Ga2InBi3 (P-3m1)

This crystal was built from Tl2InBi3 (P-3m1; itself made from TlBi by substitution) by replacing Tl by Ga.

The geometry is from PBEsol (VASP, 450 eV cutoff) under symmetry constraints. Values from the machine-learned potential PET-OMat-S follow a separate relaxation.

Computing times, on virtual CPUs of a shared server
Method | k-points | One run
PBEsol (VASP) | 8×8×5 | 2 min on 1 CPU
r2SCAN (VASP) | 8×8×5 | 6.3 min on 2 CPUs
PET-OMat-S | n/a | 2.2 s on 1 CPU
One run is the wall time to compute the 6-atom cell from scratch, at fixed geometry with those k-points, plus any analysis of its bands, orbitals and charges, which differs between methods.

A machine-learned potential finds that this structure, once disturbed, distorts and gains at least 18 meV per atom. The density of states is a broadened average over interpolated bands, and can be 20% or more from the value at the Fermi level itself.

The crystal is trigonal (P-3m1). Its primitive cell in POSCAR format:
Ga2InBi3
1.0
5.4536 0 0
-2.7268 4.7229 0
0 0 6.1496
In Ga Bi
1 2 3
Direct
0 0 0
0.3333 0.6667 0.5961
0.6667 0.3333 0.4039
0.3333 0.6667 0.0971
0 0 0.5
0.6667 0.3333 0.9029

Formation energy (eV/atom): PBEsol gives 0.097, PET-OMat-S gives 0.124
Volume per atom (Å³): PBEsol gives 26.40, PET-OMat-S gives 28.49
Bulk modulus (GPa): PET-OMat-S gives 41
Density of states at E_F (states/eV per atom): PBEsol gives 0.50

It has no band gap in PBEsol.

At 0 K, PET-OMat-S finds a vibration that is very soft or unstable. In PBEsol it is unstable against its elements.